Relaxed structures: Ta2Si

One point defect at a time was put into Ta2Si: Si vacancy; Ta vacancy; H interstitial. The perfect cell has 24 atoms. Its lattice was held, and the atoms relaxed.

A neutral Si vacancy in Ta2Si (I4/mcm), 24-atom cell, relaxed in LDA (GPAW):
{"group": "I422", "cell": {"a": 8.617, "c": 10.02}, "sites": [["Si", "2b", 0, 0, 0.5], ["Si", "4c", 0, 0.5, 0], ["Si", "4d", 0, 0.5, 0.25], ["Si", "4e", 0, 0, 0.244], ["Ta", "16k", 0.0876, 0.2438, 0.1197], ["Ta", "16k", 0.0889, 0.2485, 0.6254]]}

A neutral Ta vacancy in Ta2Si (I4/mcm), 24-atom cell, relaxed in LDA (GPAW):
{"group": "Imm2", "cell": {"a": 8.617, "b": 10.02, "c": 8.617}, "sites": [["Si", "8e", 0.2414, 0.1216, 0.2557], ["Si", "8e", 0.2484, 0.1253, 0.748], ["Ta", "2a", 0, 0, 0.6427], ["Ta", "2b", 0, 0.5, 0.3369], ["Ta", "2b", 0, 0.5, 0.6645], ["Ta", "4c", 0.1566, 0.5, 0.0033], ["Ta", "4c", 0.1624, 0, 0.9978], ["Ta", "4d", 0, 0.2486, 0.1624], ["Ta", "4d", 0, 0.2495, 0.8348], ["Ta", "8e", 0.1607, 0.2534, 0.5017]]}

A neutral H interstitial in Ta2Si (I4/mcm), 24-atom cell, relaxed in LDA (GPAW):
{"group": "I-4m2", "cell": {"a": 8.617, "c": 10.02}, "sites": [["H", "2a", 0, 0, 0], ["Si", "8g", 0.2497, 0.2497, 0.5], ["Si", "8h", 0.2497, 0.2503, 0.75], ["Ta", "8i", 0, 0.1629, 0.6252], ["Ta", "8i", 0, 0.1674, 0.1274], ["Ta", "8i", 0, 0.3376, 0.3754], ["Ta", "8i", 0, 0.3382, 0.8748]]}
